Relaxed structures: GeSiC2

Hydrostatic pressure was applied to GeSiC2. The atoms and the lattice relaxed at each pressure.

GeSiC2 (R3m), at 5 GPa, relaxed in r2SCAN+rVV10 (VASP):
{"group": "R3m", "cell": {"a": 3.13, "c": 16.047}, "sites": [["C", "3a", 0, 0, 0.3861], ["C", "3a", 0, 0, 0.485], ["Ge", "3a", 0, 0, 0.8652], ["Si", "3a", 0, 0, 0.0137]]}

GeSiC2 (R3m), at 10 GPa, relaxed in r2SCAN+rVV10 (VASP):
{"group": "R3m", "cell": {"a": 3.106, "c": 15.929}, "sites": [["C", "3a", 0, 0, 0.515], ["C", "3a", 0, 0, 0.614], ["Ge", "3a", 0, 0, 0.1346], ["Si", "3a", 0, 0, 0.9864]]}

GeSiC2 (R3m), at 15 GPa, relaxed in r2SCAN (VASP):
{"group": "R3m", "cell": {"a": 3.08, "c": 15.804}, "sites": [["C", "3a", 0, 0, 0.3859], ["C", "3a", 0, 0, 0.4854], ["Ge", "3a", 0, 0, 0.8655], ["Si", "3a", 0, 0, 0.0133]]}

GeSiC2 (R3m), at 15 GPa, relaxed in PBEsol (Quantum ESPRESSO):
{"group": "R3m", "cell": {"a": 3.073, "c": 15.78}, "sites": [["C", "3a", 0, 0, 0.5151], ["C", "3a", 0, 0, 0.6136], ["Ge", "3a", 0, 0, 0.1345], ["Si", "3a", 0, 0, 0.9868]]}

GeSiC2 (R3m), at 15 GPa, relaxed in LDA (GPAW):
{"group": "R3m", "cell": {"a": 3.062, "c": 15.712}, "sites": [["C", "3a", 0, 0, 0.3865], ["C", "3a", 0, 0, 0.4846], ["Ge", "3a", 0, 0, 0.8655], ["Si", "3a", 0, 0, 0.0133]]}

GeSiC2 (R3m), at 15 GPa, relaxed in r2SCAN+rVV10 (VASP):
{"group": "R3m", "cell": {"a": 3.085, "c": 15.823}, "sites": [["C", "3a", 0, 0, 0.515], ["C", "3a", 0, 0, 0.6142], ["Ge", "3a", 0, 0, 0.1343], ["Si", "3a", 0, 0, 0.9865]]}

GeSiC2 (R3m), at 20 GPa, relaxed in r2SCAN+rVV10 (VASP):
{"group": "R3m", "cell": {"a": 3.065, "c": 15.726}, "sites": [["C", "3a", 0, 0, 0.515], ["C", "3a", 0, 0, 0.6143], ["Ge", "3a", 0, 0, 0.1341], ["Si", "3a", 0, 0, 0.9866]]}
